Computed properties of Ni2Ru2Al5Si3 (Fmm2)

Ni2Ru2Al5Si3 was derived from PtAl2 (Fm-3m) by making a 1 + 1 superlattice of Pt and Ni (110) planes, then replacing 37.5% of the Al by Si in an ordered pattern, then replacing Pt by Ru.

How was it computed?
r2SCAN: meta-GGA DFT (VASP), gave the structure
PET-OMat-S: machine-learned potential, relaxed for itself

Computing times, on virtual CPUs of a shared Intel Xeon server
Method | k-points | One run
r2SCAN (VASP) | 6×6×6 | not given
r2SCAN (GPAW) | 6×6×6 | 5.1 min on 8 CPUs
PET-OMat-S | n/a | under 1 s on 1 CPU
One run is the wall time to compute the 12-atom cell from scratch, at fixed geometry with those k-points, plus any analysis of its bands, orbitals and charges, which differs between methods.

The properties listed below are for a state with no moment on Ni. The density of states is a broadened average over interpolated bands, and can be 20% or more from the value at the Fermi level itself.

Where are the atoms?
data_Ni2Ru2Al5Si3
_symmetry_space_group_name_H-M 'Fmm2'
_symmetry_Int_Tables_number 42
_cell_length_a 7.449
_cell_length_b 8.032
_cell_length_c 11.88
_cell_angle_alpha 90
_cell_angle_beta 90
_cell_angle_gamma 90
loop_
_atom_site_label
_atom_site_fract_x
_atom_site_fract_y
_atom_site_fract_z
Al1 0 0 0.6622
Al2 0 0 0.1203
Al3 0.25 0.25 0.3741
Si1 0 0 0.3484
Al4 0 0 0.8858
Si2 0.25 0.25 0.1195
Ni1 0 0.2406 0.2447
Ru1 0.2916 0 0.0033

What is known of its stability?
At 0 K, PET-OMat-S finds it unstable, with imaginary vibration in a supercell of 48 atoms (down to 41i cm⁻¹).

What does the calculation predict?
Property | r2SCAN | PET-OMat-S
Formation energy (eV/atom) | −0.446 | −0.421
Volume per atom (Å³) | 14.81 | 15.15
Bulk modulus (GPa) | n/a | 134
Density of states within 0.4 eV of E_F (states/eV per atom) | 0.43 | n/a

It has no band gap in r2SCAN.